Relaxed structures: TiPt2CoGe2

Hydrostatic pressure was applied to TiPt2CoGe2. The atoms and the lattice relaxed at each pressure.

TiPt2CoGe2 (P-6m2), spin-polarized, unstable to distortion according to a learned potential, relaxed in HSE06 (our DFT code) (doubtful):
{"group": "P-6m2", "cell": {"a": 4.382, "c": 5.365}, "sites": [["Co", "1e", "2/3", "1/3", 0], ["Ge", "1c", "1/3", "2/3", 0], ["Ge", "1f", "2/3", "1/3", 0.5], ["Pt", "2g", 0, 0, 0.2506], ["Ti", "1d", "1/3", "2/3", 0.5]]}

TiPt2CoGe2 (P-6m2), at 3 GPa, spin-polarized, relaxed in PBEsol (our DFT code):
{"group": "P-6m2", "cell": {"a": 4.286, "c": 5.276}, "sites": [["Co", "1e", "2/3", "1/3", 0], ["Ge", "1c", "1/3", "2/3", 0], ["Ge", "1f", "2/3", "1/3", 0.5], ["Pt", "2g", 0, 0, 0.2493], ["Ti", "1d", "1/3", "2/3", 0.5]]}

TiPt2CoGe2 (P-6m2), at 3 GPa, spin-polarized, relaxed in r2SCAN (VASP) (doubtful):
{"group": "P-6m2", "cell": {"a": 4.338, "c": 5.332}, "sites": [["Co", "1e", "2/3", "1/3", 0], ["Ge", "1c", "1/3", "2/3", 0], ["Ge", "1f", "2/3", "1/3", 0.5], ["Pt", "2g", 0, 0, 0.2488], ["Ti", "1d", "1/3", "2/3", 0.5]]}

TiPt2CoGe2 (P-6m2), at 3 GPa, spin-polarized, relaxed in HSE06 (our DFT code) (doubtful):
{"group": "P-6m2", "cell": {"a": 4.355, "c": 5.337}, "sites": [["Co", "1e", "2/3", "1/3", 0], ["Ge", "1c", "1/3", "2/3", 0], ["Ge", "1f", "2/3", "1/3", 0.5], ["Pt", "2g", 0, 0, 0.2504], ["Ti", "1d", "1/3", "2/3", 0.5]]}

TiPt2CoGe2 (P-6m2), at 6 GPa, spin-polarized, relaxed in PBEsol (our DFT code):
{"group": "P-6m2", "cell": {"a": 4.265, "c": 5.253}, "sites": [["Co", "1e", "2/3", "1/3", 0], ["Ge", "1c", "1/3", "2/3", 0], ["Ge", "1f", "2/3", "1/3", 0.5], ["Pt", "2g", 0, 0, 0.2493], ["Ti", "1d", "1/3", "2/3", 0.5]]}

TiPt2CoGe2 (P-6m2), at 6 GPa, spin-polarized, relaxed in r2SCAN (VASP) (doubtful):
{"group": "P-6m2", "cell": {"a": 4.314, "c": 5.306}, "sites": [["Co", "1e", "2/3", "1/3", 0], ["Ge", "1c", "1/3", "2/3", 0], ["Ge", "1f", "2/3", "1/3", 0.5], ["Pt", "2g", 0, 0, 0.2487], ["Ti", "1d", "1/3", "2/3", 0.5]]}

TiPt2CoGe2 (P-6m2), at 6 GPa, spin-polarized, relaxed in HSE06 (our DFT code) (doubtful):
{"group": "P-6m2", "cell": {"a": 4.33, "c": 5.311}, "sites": [["Co", "1e", "2/3", "1/3", 0], ["Ge", "1c", "1/3", "2/3", 0], ["Ge", "1f", "2/3", "1/3", 0.5], ["Pt", "2g", 0, 0, 0.2503], ["Ti", "1d", "1/3", "2/3", 0.5]]}

TiPt2CoGe2 (P-6m2), at 9 GPa, spin-polarized, relaxed in PBEsol (our DFT code):
{"group": "P-6m2", "cell": {"a": 4.245, "c": 5.231}, "sites": [["Co", "1e", "2/3", "1/3", 0], ["Ge", "1c", "1/3", "2/3", 0], ["Ge", "1f", "2/3", "1/3", 0.5], ["Pt", "2g", 0, 0, 0.2493], ["Ti", "1d", "1/3", "2/3", 0.5]]}

TiPt2CoGe2 (P-6m2), at 9 GPa, spin-polarized, relaxed in r2SCAN (VASP) (doubtful):
{"group": "P-6m2", "cell": {"a": 4.291, "c": 5.282}, "sites": [["Co", "1e", "2/3", "1/3", 0], ["Ge", "1c", "1/3", "2/3", 0], ["Ge", "1f", "2/3", "1/3", 0.5], ["Pt", "2g", 0, 0, 0.2486], ["Ti", "1d", "1/3", "2/3", 0.5]]}

TiPt2CoGe2 (P-6m2), at 9 GPa, spin-polarized, relaxed in HSE06 (our DFT code) (doubtful):
{"group": "P-6m2", "cell": {"a": 4.307, "c": 5.286}, "sites": [["Co", "1e", "2/3", "1/3", 0], ["Ge", "1c", "1/3", "2/3", 0], ["Ge", "1f", "2/3", "1/3", 0.5], ["Pt", "2g", 0, 0, 0.2501], ["Ti", "1d", "1/3", "2/3", 0.5]]}
